Monoclinic BiVS2Se2 from first principles

The starting structure is that of TaS2 (P-3m1), with half of the S replaced by Se and Ta replaced by equal parts of Bi and V in one ordered arrangement.

PBE+D3(BJ): plane-wave DFT (GPAW), gave the structure
SCAN: meta-GGA DFT (GPAW), at the PBE+D3(BJ) geometry

Computing times, on virtual CPUs of a shared server
Method | k-points | One run
PBE+D3(BJ) (GPAW) | 6×11×7 | 2.6 min on 4 CPUs
SCAN (GPAW) | 6×11×7 | 4.9 min on 8 CPUs
One run is the wall time to compute the 6-atom cell from scratch, at fixed geometry with those k-points, plus any analysis of its bands, orbitals and charges, which differs between methods.

The density of states is a broadened average over interpolated bands, and can be 20% or more from the value at the Fermi level itself. The orbitals' densities at the program's own Fermi level add up to more than the PBE+D3(BJ) density of states. Two such values in three are over 10% too low, and some by half. The formation energy's elemental references include the S8 molecule.

The crystal is monoclinic (Pm). Its primitive cell in extended XYZ format, in Å:
6
Lattice="6.8035 0 0.1248 0 3.5891 0 0.1481 0 5.4698" pbc="T T T"
S 6.022 1.795 4.247
S 2.008 0 3.978
V 0.241 0 5.243
Se 4.839 0 1.666
Se 0.929 1.795 1.429
Bi 3.413 1.795 0.158

Property | Method and value
Formation energy (eV/atom) | PBE+D3(BJ) gives −0.477
Volume per atom (Å³) | PBE+D3(BJ) gives 22.25
Density of states at E_F (states/eV per atom) | PBE+D3(BJ) gives 0.22, SCAN gives 0.15

It has no band gap in PBE+D3(BJ), and the states at the Fermi level are mainly V d.